Crystal record: MnGeP3 (Pnma)

The starting structure is that of AlSiP3 (Pnma), with Al replaced by Mn, and Si replaced by Ge.

VASP relaxed the atoms and the lattice in PBE, with PBE PAW potentials (P, Mn_pv, Ge_d), a 520 eV cutoff, Gaussian smearing of 0.1 eV and 5×3×5 k-points along the computed cell's own vectors. The spins are collinear and spin–orbit coupling is left out, so no moment has an orbital part. An atom's moment is the part within a sphere round it, so the atoms' moments needn't add up to the cell's. In a test, such moments on V to Ni lay typically 0.2 to 0.4 μB from measured ordered moments. In a test, a search of spin orders like the one below ended with antiparallel spins for three in four known antiferromagnets, and with parallel ones for seven in eight ferromagnets.

Computing times, on virtual CPUs of a shared server
Method | k-points | Work | Runs | Total CPU time
PBE (VASP) | 5×3×5 | 1 cell of 20 atoms, relaxed | 8 | 2.5 h
A total includes any relaxation, mostly from another method's geometry, and further runs for band edges, spin states, other properties or references, whose cells and meshes can differ.

The PBE formation energy is against the pure elements, each relaxed by the same method, and has no fitted corrections. In a test on known compounds, such values lay typically 0.05 eV per atom from measured enthalpies, and over 0.18 in one case of ten. It doesn't show whether the crystal is stable against other compounds.

The crystal is orthorhombic (Pnma). Its 20-atom cell in fractional coordinates:
a, b, c = 5.851, 9.559, 5.877 Å; α, β, γ = 90°, 90°, 90°
P 0.3963 0.25 0.569
P 0.1306 0.5408 0.6302
P 0.6306 0.9592 0.8698
P 0.3694 0.4592 0.1302
P 0.3694 0.0408 0.1302
P 0.8694 0.4592 0.3698
P 0.1306 0.9592 0.6302
P 0.6306 0.5408 0.8698
P 0.8963 0.25 0.931
P 0.1037 0.75 0.069
P 0.6037 0.75 0.431
P 0.8694 0.0408 0.3698
Mn 0 0 0
Mn 0.5 0.5 0.5
Mn 0.5 0 0.5
Mn 0 0.5 0
Ge 0.9851 0.25 0.5401
Ge 0.0149 0.75 0.4599
Ge 0.5149 0.75 0.0401
Ge 0.4851 0.25 0.9599

Spin moments in μB, in the same order of atoms:
PBE: 0.00 0.00 0.00 0.00 0.00 0.00 0.00 0.00 0.00 0.00 0.00 0.00 2.10 2.10 −2.10 −2.10 0.00 0.00 0.00 0.00

Net spin moment of the 20-atom cell: PBE gives 0.00 μB
Formation energy: PBE gives −0.136 eV/atom
Volume: PBE gives 16.44 Å³ per atom

In PBE the state given has antiparallel spins that cancel, and no gap or one of under 0.1 eV. Its spins started with sizes of 4 μB on Mn. The crystal was first relaxed from a start with parallel spins, and two other patterns of signs were then tried at that geometry. The lower lay 20 meV per atom of Mn below the first state, so it was relaxed in its turn and is the one given. The first had parallel spins, with a net moment of 8.17 μB for this cell. An order that wasn't tried may lie lower. The relaxation kept the symmetry of the atoms and their starting spins. Any distortions of under 0.02 Å were then averaged out.